Relaxed structures: Co2PdNi4

Films of Co2PdNi4 with (11-20) faces were cut to different thicknesses. Each has the bulk's composition, and bare surfaces. Indices refer to the conventional cell of the ordered crystal (R-3m). The in-plane lattice was held at the bulk's, and all atoms relaxed.

Co2PdNi4 (R-3m), spin-polarized, relaxed in r2SCAN:
{"group": "R-3m", "cell": {"a": 2.528, "c": 43.049}, "sites": [["Co", "6c", 0, 0, 0.2182], ["Ni", "6c", 0, 0, 0.0692], ["Ni", "6c", 0, 0, 0.3563], ["Pd", "3b", 0, 0, 0.5]]}

Co2PdNi4 (R-3m), spin-polarized, relaxed in PBEsol:
{"group": "R-3m", "cell": {"a": 2.517, "c": 42.651}, "sites": [["Co", "6c", 0, 0, 0.2181], ["Ni", "6c", 0, 0, 0.0697], ["Ni", "6c", 0, 0, 0.3564], ["Pd", "3b", 0, 0, 0.5]]}

The (11-20) surface of Co2PdNi4 (R-3m), 3.8 Å film, spin-polarized, relaxed in r2SCAN:
21
Lattice="14.4277 0.0074 0 -0.4453 4.3563 0 0 0 15.517" pbc="T T F"
Pd 7.214 0.004 6.309
Ni 13.358 0.598 6.638
Co 4.901 1.283 6.619
Ni 11.194 1.79 6.634
Ni 2.788 2.573 6.634
Co 9.081 3.081 6.619
Ni 0.624 3.766 6.638
Ni 2.979 0.415 7.758
Co 9.266 0.883 7.758
Ni 0.839 1.6 7.758
Pd 6.991 2.182 7.758
Ni 13.143 2.764 7.758
Co 4.716 3.481 7.758
Ni 11.004 3.949 7.758
Ni 13.358 0.598 8.879
Co 4.901 1.283 8.898
Ni 11.194 1.79 8.883
Ni 2.788 2.573 8.883
Co 9.081 3.081 8.898
Ni 0.624 3.766 8.879
Pd 7.214 0.004 9.208

The (11-20) surface of Co2PdNi4 (R-3m), 3.8 Å film, spin-polarized, relaxed in PBEsol:
21
Lattice="14.2912 0 0 -0.4433 4.3369 0 0 0 15.517" pbc="T T F"
Pd 7.146 0 6.35
Ni 13.231 0.608 6.634
Co 4.842 1.297 6.646
Ni 11.08 1.808 6.634
Ni 2.768 2.529 6.634
Co 9.006 3.04 6.646
Ni 0.617 3.729 6.634
Ni 2.968 0.368 7.758
Co 9.181 0.856 7.758
Ni 0.841 1.568 7.758
Pd 6.924 2.168 7.758
Ni 13.007 2.769 7.758
Co 4.667 3.481 7.758
Ni 10.88 3.969 7.758
Ni 13.231 0.608 8.883
Co 4.842 1.297 8.871
Ni 11.08 1.808 8.883
Ni 2.768 2.529 8.883
Co 9.006 3.04 8.871
Ni 0.617 3.729 8.883
Pd 7.146 0 9.167

The (11-20) surface of Co2PdNi4 (R-3m), 5.0 Å film, spin-polarized, relaxed in r2SCAN:
28
Lattice="14.4277 0.0074 0 -0.4453 4.3563 0 0 0 16.7754" pbc="T T F"
Pd 7.214 0.004 6.234
Ni 13.348 0.616 6.664
Co 4.893 1.28 6.704
Ni 11.198 1.855 6.686
Ni 2.784 2.509 6.686
Co 9.089 3.084 6.704
Ni 0.635 3.748 6.664
Ni 2.985 0.36 7.724
Co 9.273 0.877 7.679
Ni 0.831 1.577 7.734
Pd 6.991 2.182 7.665
Ni 13.151 2.787 7.734
Co 4.709 3.486 7.679
Ni 10.997 4.004 7.724
Ni 13.374 0.609 9.041
Ni 0.609 3.755 9.041
Pd 7.214 0.004 9.11
Co 4.932 1.308 9.097
Ni 11.22 1.826 9.052
Ni 2.763 2.538 9.052
Co 9.051 3.055 9.097
Ni 3.007 0.331 10.09
Co 9.312 0.905 10.071
Ni 0.857 1.57 10.112
Ni 13.125 2.794 10.112
Co 4.67 3.458 10.071
Ni 10.975 4.033 10.09
Pd 6.991 2.182 10.541

The (11-20) surface of Co2PdNi4 (R-3m), 5.0 Å film, spin-polarized, relaxed in PBEsol:
28
Lattice="14.2912 0 0 -0.4433 4.3369 0 0 0 16.7754" pbc="T T F"
Pd 7.146 0 6.28
Ni 13.222 0.61 6.688
Co 4.84 1.276 6.705
Ni 11.083 1.839 6.679
Ni 2.765 2.498 6.679
Co 9.008 3.061 6.705
Ni 0.626 3.727 6.688
Ni 2.971 0.348 7.724
Co 9.194 0.879 7.706
Ni 0.834 1.564 7.729
Pd 6.924 2.168 7.668
Ni 13.014 2.773 7.729
Co 4.654 3.458 7.706
Ni 10.877 3.989 7.724
Ni 13.235 0.604 9.047
Ni 0.613 3.732 9.047
Pd 7.146 0 9.107
Co 4.876 1.289 9.07
Ni 11.099 1.82 9.051
Ni 2.749 2.517 9.051
Co 8.972 3.048 9.07
Ni 2.986 0.33 10.096
Co 9.23 0.893 10.071
Ni 0.848 1.558 10.088
Ni 13 2.778 10.088
Co 4.618 3.444 10.071
Ni 10.861 4.007 10.096
Pd 6.924 2.168 10.495

The (11-20) surface of Co2PdNi4 (R-3m), 6.3 Å film, spin-polarized, relaxed in r2SCAN:
35
Lattice="14.4277 0.0074 0 -0.4453 4.3563 0 0 0 18.0339" pbc="T T F"
Pd 7.214 0.004 6.197
Ni 13.365 0.633 6.667
Co 4.867 1.251 6.677
Ni 11.214 1.867 6.687
Ni 2.769 2.497 6.687
Co 9.115 3.112 6.677
Ni 0.618 3.73 6.667
Pd 6.991 2.182 7.587
Co 9.299 0.928 7.734
Co 4.684 3.436 7.734
Ni 2.968 0.333 7.751
Ni 0.831 1.562 7.761
Ni 13.152 2.802 7.761
Ni 11.015 4.031 7.751
Pd 7.214 0.004 9.017
Ni 13.361 0.624 9.017
Co 4.89 1.264 9.017
Ni 11.204 1.848 9.017
Ni 2.779 2.515 9.017
Co 9.092 3.1 9.017
Ni 0.621 3.739 9.017
Ni 2.968 0.333 10.283
Co 9.299 0.928 10.3
Ni 0.831 1.562 10.273
Ni 13.152 2.802 10.273
Co 4.684 3.436 10.3
Ni 11.015 4.031 10.283
Pd 6.991 2.182 10.447
Ni 11.214 1.867 11.347
Ni 2.769 2.497 11.347
Ni 13.365 0.633 11.367
Co 4.867 1.251 11.357
Co 9.115 3.112 11.357
Ni 0.618 3.73 11.367
Pd 7.214 0.004 11.837

The (11-20) surface of Co2PdNi4 (R-3m), 6.3 Å film, spin-polarized, relaxed in PBEsol:
35
Lattice="14.2912 0 0 -0.4433 4.3369 0 0 0 18.0339" pbc="T T F"
Pd 7.146 0 6.247
Ni 13.233 0.615 6.689
Co 4.825 1.25 6.679
Ni 11.094 1.841 6.688
Ni 2.753 2.496 6.688
Co 9.022 3.087 6.679
Ni 0.615 3.722 6.689
Pd 6.924 2.168 7.599
Ni 2.963 0.337 7.749
Co 9.207 0.901 7.734
Co 4.641 3.436 7.734
Ni 10.885 4 7.749
Ni 0.838 1.561 7.763
Ni 13.01 2.776 7.763
Pd 7.146 0 9.017
Ni 13.231 0.611 9.017
Co 4.858 1.259 9.017
Ni 11.077 1.83 9.017
Ni 2.77 2.507 9.017
Co 8.99 3.078 9.017
Ni 0.617 3.726 9.017
Ni 2.963 0.337 10.285
Co 9.207 0.901 10.3
Ni 0.838 1.561 10.271
Ni 13.01 2.776 10.271
Co 4.641 3.436 10.3
Ni 10.885 4 10.285
Pd 6.924 2.168 10.434
Ni 13.233 0.615 11.345
Ni 11.094 1.841 11.346
Ni 2.753 2.496 11.346
Ni 0.615 3.722 11.345
Co 4.825 1.25 11.355
Co 9.022 3.087 11.355
Pd 7.146 0 11.786
